Relaxed structures: TiAuAl

In TiAuAl, every Au atom was replaced by Ag or Pt. Each began in the structure of TiAuAl, and the atoms and the lattice relaxed within its symmetry.

TiAuAl (P63/mmc), relaxed in TPSS (VASP):
{"group": "P6_3/mmc", "cell": {"a": 4.437, "c": 5.702}, "sites": [["Al", "2c", "1/3", "2/3", 0.25], ["Au", "2d", "1/3", "2/3", 0.75], ["Ti", "2a", 0, 0, 0]]}

TiAgAl (P63/mmc), relaxed in TPSS (VASP):
{"group": "P6_3/mmc", "cell": {"a": 4.465, "c": 5.699}, "sites": [["Ag", "2d", "1/3", "2/3", 0.75], ["Al", "2c", "1/3", "2/3", 0.25], ["Ti", "2a", 0, 0, 0]]}
